Relaxed structures: Sr3P2O8

One point defect at a time was put into Sr3P2O8: P vacancy; Sr vacancy (6-fold site); Sr vacancy (10-fold site). The perfect cell has 52 atoms. Its lattice was held, and the atoms relaxed.

Sr3P2O8 (R-3m), relaxed in PBE (VASP):
{"group": "R-3m", "cell": {"a": 5.461, "c": 20.027}, "sites": [["O", "6c", 0, 0, 0.3294], ["O", "18h", 0.0221, 0.511, 0.2338], ["P", "6c", 0, 0, 0.4065], ["Sr", "3a", 0, 0, 0], ["Sr", "6c", 0, 0, 0.2075]]}

A neutral P vacancy in Sr3P2O8 (R-3m), 52-atom cell, spin-polarized, relaxed in PBE (VASP):
51
Lattice="0 6.3053 6.6757 -5.4605 -3.1526 6.6757 5.4605 -3.1526 6.6757" pbc="T T T"
O -1.106 -0.643 2.119
Sr 0.108 0.057 4.135
P -2.762 -1.599 5.142
P 2.729 -1.648 5.164
P -0.059 3.181 5.164
Sr -0.082 -3.029 6.61
O -0.067 -0.043 6.583
Sr -2.66 1.437 6.61
Sr -5.439 -3.145 6.704
O 2.711 -1.789 6.701
O -2.694 -1.56 6.69
O -0.189 3.235 6.701
P 0.021 0.008 8.129
O -1.374 -3.988 8.638
O 4.225 0.74 8.625
O -4.137 0.797 8.638
O 1.31 0.752 8.571
O 2.757 3.282 8.625
O -3.887 -3.912 8.654
O 0.033 -1.463 8.675
O -5.328 -1.417 8.654
O -1.246 0.753 8.675
Sr 2.853 -1.87 9.104
Sr -2.695 -1.561 9.149
Sr -0.189 3.399 9.104
Sr 2.642 1.521 10.551
Sr -0.014 -3.151 10.825
Sr -2.732 1.556 10.825
O 2.661 -3.289 11.28
O 4.176 -0.757 11.271
O -1.249 -0.726 11.272
O -1.514 3.942 11.28
O 1.436 3.988 11.271
O -2.69 -3.292 11.414
O -4.192 -0.691 11.414
O 1.314 -0.706 11.395
O 0.05 1.484 11.395
P 0.007 -0.001 11.879
O 0.044 -3.138 13.246
O -2.691 1.6 13.246
Sr -2.617 -1.516 13.323
O -0.105 -0.065 13.411
O 2.518 1.449 14.702
P 0.059 -3.116 14.791
P -2.665 1.603 14.791
O 2.553 0.104 15.182
O 1.371 2.152 15.182
Sr 0.009 0.001 15.847
O -0.057 -1.667 17.969
O -1.469 0.777 17.969
O 1.417 0.813 18.012

A neutral Sr vacancy (6-fold site) in Sr3P2O8 (R-3m), 52-atom cell, spin-polarized, relaxed in PBE (VASP):
{"group": "R-3m", "cell": {"a": 10.921, "c": 20.027}, "sites": [["O", "6c", 0, 0, 0.3293], ["O", "18h", 0.0111, 0.5055, 0.3313], ["O", "18h", 0.0779, 0.1558, 0.4326], ["O", "18h", 0.0921, 0.1842, 0.898], ["O", "36i", 0.0086, 0.2513, 0.7675], ["P", "6c", 0, 0, 0.4067], ["P", "18h", 0.0043, 0.5022, 0.4082], ["Sr", "6c", 0, 0, 0.2049], ["Sr", "9e", 0, 0.5, 0], ["Sr", "18h", 0.0041, 0.502, 0.7903]]}

A neutral Sr vacancy (10-fold site) in Sr3P2O8 (R-3m), 52-atom cell, spin-polarized, relaxed in PBE (VASP):
{"group": "R3m", "cell": {"a": 10.921, "c": 20.027}, "sites": [["O", "3a", 0, 0, 0.1622], ["O", "3a", 0, 0, 0.8267], ["O", "9b", 0.0044, 0.5022, 0.8299], ["O", "9b", 0.0778, 0.1557, 0.9293], ["O", "9b", 0.0914, 0.1828, 0.4079], ["O", "9b", 0.1559, 0.078, 0.0603], ["O", "9b", 0.1729, 0.3458, 0.5073], ["O", "9b", 0.1743, 0.0871, 0.5985], ["O", "18c", 0.0135, 0.2652, 0.2673], ["O", "18c", 0.0908, 0.4147, 0.4025], ["P", "3a", 0, 0, 0.0847], ["P", "3a", 0, 0, 0.9038], ["P", "9b", 0.1675, 0.335, 0.2409], ["P", "9b", 0.1702, 0.3405, 0.4305], ["Sr", "3a", 0, 0, 0.5017], ["Sr", "3a", 0, 0, 0.7054], ["Sr", "9b", 0.1693, 0.3386, 0.6284], ["Sr", "9b", 0.1776, 0.3552, 0.834], ["Sr", "9b", 0.186, 0.372, 0.0345]]}
